Crystal record: TmFe2Co4Al6 (Immm)

The starting structure is that of ErFe6Ga6 (Immm), with Er replaced by Tm, the Fe on one of its sites replaced by Co, and Ga replaced by Al.

Method
VASP relaxed the atoms and the lattice in PBE, with PBE PAW potentials (Al, Fe_pv, Co, Tm_3), a 520 eV cutoff, Gaussian smearing of 0.1 eV and 6×6×6 k-points along the computed cell's own vectors. The spins are collinear and spin–orbit coupling is left out, so no moment has an orbital part. An atom's moment is the part within a sphere round it, so the atoms' moments needn't add up to the cell's. In a test, such moments on V to Ni lay typically 0.2 to 0.4 μB from measured ordered moments. In a test, a search of spin orders like the one below ended with antiparallel spins for three in four known antiferromagnets, and with parallel ones for seven in eight ferromagnets.

Computing times, on virtual CPUs of a shared Intel Xeon server
Method | k-points | Work | Runs | Total CPU time
PBE (VASP) | 6×6×6 | 1 cell of 13 atoms, relaxed | 6 | 2.6 h
A total includes any relaxation, mostly from another method's geometry, and further runs for band edges, spin states, other properties or references, whose cells and meshes can differ.

The 4f electrons of Tm are frozen in the core, as in Tm³⁺, so no computed moment includes theirs. By Hund's rules the free ion has 7 μB, from spin and orbit together, and a crystal's field can lower that. The PBE formation energy is against the pure elements, each relaxed by the same method, and has no fitted corrections. In a test on known compounds, such values lay typically 0.05 eV per atom from measured enthalpies, and over 0.18 in one case of ten. It doesn't show whether the crystal is stable against other compounds.

Results
Net spin moment of the 13-atom cell, without the 4f electrons of Tm: PBE gives 5.78 μB
Formation energy: PBE gives −0.432 eV/atom
Volume: PBE gives 13.64 Å³ per atom

In PBE the state given has parallel spins, and no gap or one of under 0.1 eV. Its spins started with sizes of 3 μB on Fe and 2.5 μB on Co. The crystal was first relaxed from a start with parallel spins, and two other patterns of signs were then tried at that geometry. The first state is the one given. The nearest other had antiparallel spins that cancel, and lay 4 meV per atom of Co or Fe above it. So small a difference leaves the true order open. The relaxation kept the symmetry of the atoms and their starting spins. Any distortions of under 0.02 Å were then averaged out.

Structure
The crystal is orthorhombic, Immm (No. 71), with a = 5.032 Å, b = 8.342 Å, c = 8.447 Å. These and the sites are of the conventional cell, and the computed one has 13 atoms.

Element | Site | Position | Spin moment in PBE, without the 4f electrons of Tm (μB)
Al | 4g | 0, 0.3390, 0 | −0.03
Al | 4i | 0, 0, 0.3451 | −0.02
Al | 4j | 1/2, 0, 0.1983 | −0.02
Fe | 4h | 1/2, 0.2366, 0 | 2.03
Co | 8k | 1/4, 1/4, 1/4 | 0.56
Tm | 2a | 0, 0, 0 | −0.14